Relaxed structures: Mg2Ag3In

One point defect at a time was put into Mg2Ag3In: Ag vacancy (next to 6 Ag, 3 In and 5 Mg); C interstitial; H interstitial. The perfect cell has 36 atoms. Its lattice was held, and the atoms relaxed.

Mg2Ag3In (Cmmm), relaxed in r2SCAN:
{"group": "Cmmm", "cell": {"a": 4.641, "b": 13.957, "c": 6.865}, "sites": [["Ag", "4l", 0, 0.5, 0.2395], ["Ag", "8n", 0, 0.1657, 0.2386], ["In", "4j", 0, 0.3359, 0.5], ["Mg", "2a", 0, 0, 0], ["Mg", "2d", 0, 0, 0.5], ["Mg", "4i", 0, 0.3342, 0]]}

Mg2Ag3In (Cmmm), relaxed in PBEsol:
{"group": "Cmmm", "cell": {"a": 4.613, "b": 13.869, "c": 6.803}, "sites": [["Ag", "4l", 0, 0.5, 0.2396], ["Ag", "8n", 0, 0.1659, 0.2395], ["In", "4j", 0, 0.3359, 0.5], ["Mg", "2a", 0, 0, 0], ["Mg", "2d", 0, 0, 0.5], ["Mg", "4i", 0, 0.334, 0]]}

A neutral Ag vacancy (next to 6 Ag, 3 In and 5 Mg) in Mg2Ag3In (Cmmm), 36-atom cell, relaxed in r2SCAN:
35
Lattice="-4.6413 0 6.865 2.3207 -6.9787 6.865 2.3207 6.9787 6.865" pbc="T T T"
Mg 0.007 -0.021 3.459
Ag -2.341 0.004 5.218
Ag -0.019 2.3 5.201
Ag -0.006 -2.377 5.264
Mg -0.009 0.004 6.841
Mg 2.322 -6.962 6.87
Mg -2.324 2.323 6.869
Ag 2.318 -4.662 8.525
Ag 0.037 -2.264 8.537
Ag 2.288 -0.051 8.503
Ag -2.32 -0.02 8.517
Ag 0.021 2.331 8.498
Ag 2.27 4.696 8.468
In -0.09 -4.681 10.24
In -2.341 -2.38 10.236
In 2.427 2.307 10.16
Mg 0 0.017 10.305
In -2.311 2.299 10.302
In 0.007 4.671 10.318
In 2.336 -2.29 10.35
Ag 0.078 2.321 12.048
Ag -2.373 -4.678 12.101
Ag -0.039 -2.297 12.078
Ag -2.305 -0.045 12.068
Ag 2.328 0.098 12.088
Ag -2.287 4.678 12.118
Mg -2.318 -2.333 13.73
Mg 2.3 -2.307 13.677
Mg -2.251 2.298 13.74
Mg 0.002 0.058 13.758
Mg 0.005 4.608 13.784
Mg 2.246 2.313 13.857
Ag 0.004 -2.265 15.369
Ag 2.345 -0.059 15.399
Mg -0.004 0.043 17.123

A neutral Ag vacancy (next to 6 Ag, 3 In and 5 Mg) in Mg2Ag3In (Cmmm), 36-atom cell, relaxed in PBEsol:
35
Lattice="-4.613 0 6.8034 2.3065 -6.9343 6.8034 2.3065 6.9343 6.8034" pbc="T T T"
Mg 0.009 -0.021 3.431
Ag -0.007 -2.372 5.207
Ag -2.328 0.001 5.171
Ag -0.016 2.287 5.152
Mg -0.011 0.001 6.777
Mg -2.311 2.31 6.809
Ag 2.267 -0.058 8.427
Ag -2.306 -0.023 8.441
Ag 0.025 2.319 8.426
Ag 2.251 4.668 8.397
Ag 2.296 -4.629 8.456
Ag 0.044 -2.25 8.469
In -2.327 -2.359 10.146
In 2.42 2.291 10.063
In -0.091 -4.652 10.154
Mg 0 0.016 10.212
In -2.299 2.281 10.205
In 0.004 4.645 10.226
In 2.325 -2.273 10.263
Ag 0.08 2.308 11.917
Ag -2.363 -4.645 11.993
Ag -0.041 -2.283 11.963
Ag -2.287 -0.041 11.961
Ag 2.311 0.104 11.976
Ag -2.27 4.644 12.006
Mg -2.305 -6.916 13.609
Mg -2.304 -2.322 13.604
Mg 2.283 -2.293 13.551
Mg 0.003 0.064 13.64
Mg -2.232 2.285 13.617
Mg 2.224 2.302 13.735
Mg 0.007 4.568 13.666
Ag 0.002 -2.251 15.237
Ag 2.339 -0.061 15.263
Mg -0.004 0.046 16.967

A neutral C interstitial in Mg2Ag3In (Cmmm), 36-atom cell, relaxed in r2SCAN:
37
Lattice="-4.6413 0 6.865 2.3207 -6.9787 6.865 2.3207 6.9787 6.865" pbc="T T T"
Mg 0.068 0.093 3.473
Ag -0.178 -2.326 4.933
Ag -2.391 -0.1 5.098
Ag 0.305 2.308 5.454
Mg 2.187 -2.404 6.563
Mg -0.068 -0.088 6.764
Mg -2.266 -2.319 6.867
Ag 2.346 -4.651 8.361
Ag 2.099 -0.451 8.394
Ag -2.389 0.045 8.424
Ag -0.053 2.293 8.446
Ag 0.104 -2.386 8.49
Ag 2.308 4.827 8.545
In -0.192 4.74 10.089
Mg -0.054 -0.02 10.223
In 2.306 2.22 10.246
In -2.337 2.306 10.221
In -2.294 -2.189 10.286
In 0.304 -4.625 10.506
In 2.352 -2.369 10.485
Ag -2.227 -4.717 11.923
Ag -0.029 2.321 11.937
Ag -2.232 0.108 12.092
Ag -0.022 -2.11 12.186
Ag 2.174 -0.015 12.152
Ag -2.258 4.542 12.203
Mg 2.398 2.358 13.494
Mg 0.041 -4.699 13.581
Mg 2.307 -2.264 13.817
Mg -0.017 0.144 13.936
Mg -2.116 2.287 14.003
Ag -0.207 -2.442 15.199
Ag 2.505 0.168 15.364
Ag 0.575 2.525 15.495
C -1.102 1.157 15.59
Mg -0.108 -0.074 17.101
Mg -0.007 0.008 20.466

A neutral C interstitial in Mg2Ag3In (Cmmm), 36-atom cell, relaxed in PBEsol:
37
Lattice="-4.613 0 6.8034 2.3065 -6.9343 6.8034 2.3065 6.9343 6.8034" pbc="T T T"
Mg 0.067 0.093 3.445
Ag -0.184 -2.305 4.892
Ag -2.372 -0.115 5.068
Ag 0.306 2.29 5.4
Mg 2.174 -2.392 6.508
Mg -0.063 -0.093 6.718
Mg -2.247 -2.321 6.827
Ag 2.327 -4.622 8.291
Ag 2.106 -0.443 8.331
Ag -2.389 0.046 8.342
Ag 0.119 -2.386 8.439
Ag -0.057 2.284 8.363
Ag 2.287 4.805 8.467
In -0.189 4.705 9.994
Mg -0.055 -0.012 10.118
In -2.325 2.289 10.12
In -2.286 -2.175 10.187
In 2.282 2.232 10.155
In 0.312 -4.606 10.424
In 2.351 -2.358 10.394
Ag -2.216 -4.685 11.799
Ag -0.034 2.315 11.822
Ag 2.154 -0.005 12.022
Ag -2.217 0.106 11.983
Ag -0.026 -2.096 12.057
Ag -2.23 4.508 12.087
Mg 2.378 2.348 13.377
Mg 0.036 -4.665 13.457
Mg 2.291 -2.245 13.678
Mg -0.01 0.141 13.796
Mg -2.11 2.284 13.867
Ag -0.206 -2.422 15.062
Ag 2.485 0.168 15.23
Ag 0.573 2.483 15.385
C -1.105 1.159 15.456
Mg -0.095 -0.081 16.956
Mg -0.017 0.01 20.274

A neutral H interstitial in Mg2Ag3In (Cmmm), 36-atom cell, relaxed in r2SCAN:
37
Lattice="-4.6413 0 6.865 2.3207 -6.9787 6.865 2.3207 6.9787 6.865" pbc="T T T"
Mg -0.011 -0.009 3.449
Ag -0.027 -2.321 5.213
Ag -2.317 -0.049 5.274
Ag 0.041 2.287 5.316
Mg 2.298 -2.337 6.843
Mg 0 -0.044 6.906
Mg -2.332 2.283 6.879
Mg 0.001 4.643 6.917
Mg 2.298 6.936 6.854
Mg 2.334 2.298 6.959
Ag 2.26 -4.692 8.447
Ag 0 -2.397 8.511
Ag 2.337 -0.051 8.517
Ag -2.348 -0.047 8.486
Ag -0.029 2.284 8.544
Ag 2.325 4.66 8.547
In -2.422 2.245 10.245
In -2.314 -2.253 10.347
In 2.31 -2.322 10.314
Mg -0.015 -0.082 10.273
In 2.309 2.243 10.312
In -0.028 4.725 10.278
In 0.081 -4.734 10.383
Ag -0.09 2.268 11.845
Ag -2.315 -4.694 12.079
Ag 0.012 -2.345 12.129
Ag -2.33 0.037 12.129
Ag 2.281 -0.049 12.108
Ag -2.341 4.582 12.116
Mg -0.011 -0.018 13.747
Mg 2.287 2.298 13.668
H -0.011 2.423 13.747
Mg -0.01 4.617 13.747
Ag -0.034 -2.347 15.362
Ag 2.309 0.037 15.364
Ag 0.07 2.269 15.648
Mg -0.007 -0.083 17.218

A neutral H interstitial in Mg2Ag3In (Cmmm), 36-atom cell, relaxed in PBEsol:
37
Lattice="-4.613 0 6.8034 2.3065 -6.9343 6.8034 2.3065 6.9343 6.8034" pbc="T T T"
Mg -0.01 -0.005 3.419
Ag -0.036 -2.308 5.153
Ag -2.298 -0.051 5.228
Ag 0.048 2.272 5.27
Mg 2.279 -2.323 6.777
Mg 0.002 -0.047 6.849
Mg -2.318 2.274 6.815
Mg 2.281 6.89 6.786
Mg 2.32 2.284 6.906
Mg 0.003 4.615 6.859
Ag 2.241 -4.662 8.371
Ag -0.003 -2.392 8.443
Ag 2.325 -0.059 8.45
Ag -2.339 -0.046 8.408
Ag -0.032 2.272 8.476
Ag 2.318 4.63 8.482
In -2.41 2.233 10.146
In 2.296 -2.315 10.222
Mg -0.019 -0.08 10.177
In 2.295 2.226 10.217
In -0.032 4.699 10.179
In 0.086 -4.701 10.299
In -2.298 -2.233 10.26
Ag -0.093 2.268 11.736
Ag -2.299 -4.662 11.958
Ag 0.015 -2.321 12.019
Ag 2.264 -0.054 11.989
Ag -2.316 0.044 12.017
Ag -2.323 4.543 12.001
Mg 2.274 2.284 13.538
Mg -0.01 -0.007 13.625
H -0.011 2.36 13.624
Mg -0.01 4.583 13.624
Ag -0.04 -2.325 15.224
Ag 2.298 0.045 15.231
Ag 0.076 2.268 15.512
Mg -0.004 -0.082 17.065
